Relaxed structures: HfRu2FeC

In HfRu2FeC, a fraction x of the Hf atoms was replaced by Ti. Every composition used one cell of 15 atoms with 3 of these sites, and the atoms and the lattice relaxed.

HfRu2FeC (C2/m), relaxed in r2SCAN (VASP):
{"group": "C2/m", "cell": {"a": 5.732, "b": 5.731, "c": 3.836, "beta": 90.02}, "sites": [["C", "2d", 0, 0.5, 0.5], ["Fe", "2b", 0, 0.5, 0], ["Hf", "2a", 0, 0, 0], ["Ru", "4f", 0.25, 0.25, 0.5]]}

HfRu2FeC (C2/m), relaxed in PBEsol (VASP):
{"group": "C2/m", "cell": {"a": 5.695, "b": 5.694, "c": 3.823, "beta": 90.04}, "sites": [["C", "2d", 0, 0.5, 0.5], ["Fe", "2b", 0, 0.5, 0], ["Hf", "2a", 0, 0, 0], ["Ru", "4f", 0.25, 0.25, 0.5]]}

Hf2TiRu6Fe3C3 (C2/m), relaxed in PBEsol (VASP):
{"group": "C2/m", "cell": {"a": 9.478, "b": 5.67, "c": 6.822, "beta": 92.94}, "sites": [["C", "2c", 0, 0, 0.5], ["C", "4i", 0.1667, 0.5, 0.1662], ["Fe", "2b", 0, 0.5, 0], ["Fe", "4i", 0.1656, 0, 0.6695], ["Hf", "4i", 0.1668, 0.5, 0.6649], ["Ru", "4e", 0.25, 0.25, 0], ["Ru", "8j", 0.0818, 0.2471, 0.3284], ["Ti", "2a", 0, 0, 0]]}

HfTi2Ru6Fe3C3 (C2/m), relaxed in PBEsol (VASP):
{"group": "C2/m", "cell": {"a": 9.422, "b": 5.644, "c": 6.785, "beta": 93.07}, "sites": [["C", "2c", 0, 0, 0.5], ["C", "4i", 0.1666, 0.5, 0.1668], ["Fe", "2b", 0, 0.5, 0], ["Fe", "4i", 0.1679, 0, 0.6638], ["Hf", "2a", 0, 0, 0], ["Ru", "4e", 0.25, 0.25, 0], ["Ru", "8j", 0.0848, 0.2531, 0.3383], ["Ti", "4i", 0.1667, 0.5, 0.6671]]}

TiRu2FeC (C2/m), relaxed in r2SCAN (VASP):
{"group": "C2/m", "cell": {"a": 5.653, "b": 5.652, "c": 3.759, "beta": 90.02}, "sites": [["C", "2d", 0, 0.5, 0.5], ["Fe", "2b", 0, 0.5, 0], ["Ru", "4f", 0.25, 0.25, 0.5], ["Ti", "2a", 0, 0, 0]]}

TiRu2FeC (C2/m), relaxed in PBEsol (VASP):
{"group": "C2/m", "cell": {"a": 5.616, "b": 5.615, "c": 3.745, "beta": 90.02}, "sites": [["C", "2d", 0, 0.5, 0.5], ["Fe", "2b", 0, 0.5, 0], ["Ru", "4f", 0.25, 0.25, 0.5], ["Ti", "2a", 0, 0, 0]]}
